Relaxed structures: LuPO4

Hydrostatic pressure was applied to LuPO4. The atoms and the lattice relaxed at each pressure.

LuPO4 (I41/amd), relaxed in PBE+D3 (CP2K):
{"group": "I4_1/amd", "origin": 2, "cell": {"a": 6.85, "c": 5.979}, "sites": [["Lu", "4b", 0, 0.25, 0.375], ["O", "16h", 0, 0.0737, 0.7109], ["P", "4a", 0, 0.25, 0.875]]}

LuPO4 (I41/amd), at 5 GPa, relaxed in PBEsol (VASP):
{"group": "I4_1/amd", "origin": 2, "cell": {"a": 6.713, "c": 5.917}, "sites": [["Lu", "4b", 0, 0.25, 0.375], ["O", "16h", 0, 0.0712, 0.7117], ["P", "4a", 0, 0.25, 0.875]]}

LuPO4 (I41/amd), at 5 GPa, relaxed in PBE+D3 (CP2K):
{"group": "I4_1/amd", "origin": 2, "cell": {"a": 6.76, "c": 5.946}, "sites": [["Lu", "4b", 0, 0.25, 0.375], ["O", "16h", 0, 0.072, 0.7111], ["P", "4a", 0, 0.25, 0.875]]}

LuPO4 (I41/amd), at 10 GPa, relaxed in PBEsol (VASP):
{"group": "I4_1/amd", "origin": 2, "cell": {"a": 6.647, "c": 5.883}, "sites": [["Lu", "4b", 0, 0.25, 0.375], ["O", "16h", 0, 0.07, 0.7117], ["P", "4a", 0, 0.25, 0.875]]}

LuPO4 (I41/amd), at 10 GPa, relaxed in PBE+D3 (CP2K):
{"group": "I4_1/amd", "origin": 2, "cell": {"a": 6.687, "c": 5.912}, "sites": [["Lu", "4b", 0, 0.25, 0.375], ["O", "16h", 0, 0.0708, 0.7111], ["P", "4a", 0, 0.25, 0.875]]}

LuPO4 (I41/amd), at 15 GPa, relaxed in PBEsol (VASP):
{"group": "I4_1/amd", "origin": 2, "cell": {"a": 6.59, "c": 5.85}, "sites": [["Lu", "4b", 0, 0.25, 0.375], ["O", "16h", 0, 0.069, 0.7116], ["P", "4a", 0, 0.25, 0.875]]}

LuPO4 (I41/amd), at 15 GPa, relaxed in PBE+D3 (CP2K):
{"group": "I4_1/amd", "origin": 2, "cell": {"a": 6.626, "c": 5.879}, "sites": [["Lu", "4b", 0, 0.25, 0.375], ["O", "16h", 0, 0.0697, 0.7111], ["P", "4a", 0, 0.25, 0.875]]}
